Relaxed structures: Sc4S

In Sc4S, one S atom in 7 was replaced by N, P or Se. All runs used one cell of 35 atoms, in which the atoms and the lattice relaxed.

Sc4S (R-3m), relaxed in PBEsol:
{"group": "R-3m", "cell": {"a": 3.384, "c": 33.044}, "sites": [["S", "3a", 0, 0, 0], ["Sc", "6c", 0, 0, 0.206], ["Sc", "6c", 0, 0, 0.3812]]}

Sc4S (R-3m), relaxed in HSE06:
{"group": "R-3m", "cell": {"a": 3.431, "c": 33.508}, "sites": [["S", "3a", 0, 0, 0], ["Sc", "6c", 0, 0, 0.2064], ["Sc", "6c", 0, 0, 0.3811]]}

N substituting for S in Sc4S (R-3m), 1 in 7, relaxed in r2SCAN:
{"group": "R-3", "cell": {"a": 9.043, "c": 33.298}, "sites": [["N", "3a", 0, 0, 0], ["S", "18f", 0.0471, 0.237, 0.6667], ["Sc", "6c", 0, 0, 0.2053], ["Sc", "6c", 0, 0, 0.3816], ["Sc", "18f", 0.0433, 0.2161, 0.0426], ["Sc", "18f", 0.0456, 0.2383, 0.4604], ["Sc", "18f", 0.0461, 0.2373, 0.874], ["Sc", "18f", 0.0474, 0.2384, 0.2853]]}

N substituting for S in Sc4S (R-3m), 1 in 7, relaxed in PBEsol:
{"group": "R-3", "cell": {"a": 8.908, "c": 32.85}, "sites": [["N", "3a", 0, 0, 0], ["S", "18f", 0.0473, 0.237, 0.6666], ["Sc", "6c", 0, 0, 0.2053], ["Sc", "6c", 0, 0, 0.3816], ["Sc", "18f", 0.0433, 0.2163, 0.0428], ["Sc", "18f", 0.0455, 0.2383, 0.4606], ["Sc", "18f", 0.0463, 0.237, 0.8734], ["Sc", "18f", 0.0478, 0.2385, 0.2854]]}

N substituting for S in Sc4S (R-3m), 1 in 7, relaxed in HSE06:
{"group": "R-3", "cell": {"a": 9.032, "c": 33.309}, "sites": [["N", "3a", 0, 0, 0], ["S", "18f", 0.0465, 0.2363, 0.6667], ["Sc", "6c", 0, 0, 0.2052], ["Sc", "6c", 0, 0, 0.3816], ["Sc", "18f", 0.0427, 0.2358, 0.8746], ["Sc", "18f", 0.0431, 0.2159, 0.0423], ["Sc", "18f", 0.0465, 0.2388, 0.2853], ["Sc", "18f", 0.051, 0.2396, 0.4605]]}

P substituting for S in Sc4S (R-3m), 1 in 7, relaxed in r2SCAN:
{"group": "R-3", "cell": {"a": 9.11, "c": 33.554}, "sites": [["P", "3a", 0, 0, 0], ["S", "18f", 0.0462, 0.8096, 0.6666], ["Sc", "6c", 0, 0, 0.2065], ["Sc", "6c", 0, 0, 0.3812], ["Sc", "18f", 0.0468, 0.8096, 0.2855], ["Sc", "18f", 0.0473, 0.8085, 0.8725], ["Sc", "18f", 0.0479, 0.8095, 0.0473], ["Sc", "18f", 0.0479, 0.8097, 0.4603]]}

P substituting for S in Sc4S (R-3m), 1 in 7, relaxed in PBEsol:
{"group": "R-3", "cell": {"a": 8.974, "c": 33.079}, "sites": [["P", "3a", 0, 0, 0], ["S", "18f", 0.0465, 0.8095, 0.6666], ["Sc", "6c", 0, 0, 0.2062], ["Sc", "6c", 0, 0, 0.3811], ["Sc", "18f", 0.0468, 0.8095, 0.2855], ["Sc", "18f", 0.0474, 0.8085, 0.8722], ["Sc", "18f", 0.0479, 0.8098, 0.4606], ["Sc", "18f", 0.0479, 0.8091, 0.0476]]}

P substituting for S in Sc4S (R-3m), 1 in 7, relaxed in HSE06:
{"group": "R-3", "cell": {"a": 9.098, "c": 33.552}, "sites": [["P", "3a", 0, 0, 0], ["S", "18f", 0.0461, 0.2365, 0.6666], ["Sc", "6c", 0, 0, 0.2067], ["Sc", "6c", 0, 0, 0.3811], ["Sc", "18f", 0.0469, 0.237, 0.2856], ["Sc", "18f", 0.0474, 0.2391, 0.8724], ["Sc", "18f", 0.0479, 0.2382, 0.0472], ["Sc", "18f", 0.0484, 0.2381, 0.4602]]}

Se substituting for S in Sc4S (R-3m), 1 in 7, relaxed in r2SCAN:
{"group": "R-3", "cell": {"a": 9.111, "c": 33.606}, "sites": [["S", "18f", 0.0474, 0.8094, 0.6667], ["Sc", "6c", 0, 0, 0.2067], ["Sc", "6c", 0, 0, 0.3811], ["Sc", "18f", 0.0472, 0.8094, 0.2855], ["Sc", "18f", 0.0479, 0.8099, 0.8726], ["Sc", "18f", 0.0489, 0.8043, 0.0493], ["Sc", "18f", 0.0493, 0.8112, 0.4604], ["Se", "3a", 0, 0, 0]]}

Se substituting for S in Sc4S (R-3m), 1 in 7, relaxed in PBEsol:
{"group": "R-3", "cell": {"a": 8.977, "c": 33.126}, "sites": [["S", "18f", 0.0475, 0.2383, 0.6667], ["Sc", "6c", 0, 0, 0.2064], ["Sc", "6c", 0, 0, 0.3811], ["Sc", "18f", 0.0471, 0.2378, 0.2855], ["Sc", "18f", 0.0481, 0.2382, 0.8724], ["Sc", "18f", 0.049, 0.2449, 0.0494], ["Sc", "18f", 0.0494, 0.2382, 0.4607], ["Se", "3a", 0, 0, 0]]}

Se substituting for S in Sc4S (R-3m), 1 in 7, relaxed in HSE06:
{"group": "R-3", "cell": {"a": 9.099, "c": 33.598}, "sites": [["S", "18f", 0.0476, 0.2382, 0.6666], ["Sc", "6c", 0, 0, 0.2069], ["Sc", "6c", 0, 0, 0.381], ["Sc", "18f", 0.0475, 0.2377, 0.2856], ["Sc", "18f", 0.0482, 0.238, 0.4603], ["Sc", "18f", 0.0484, 0.2379, 0.8726], ["Sc", "18f", 0.0489, 0.2447, 0.0493], ["Se", "3a", 0, 0, 0]]}
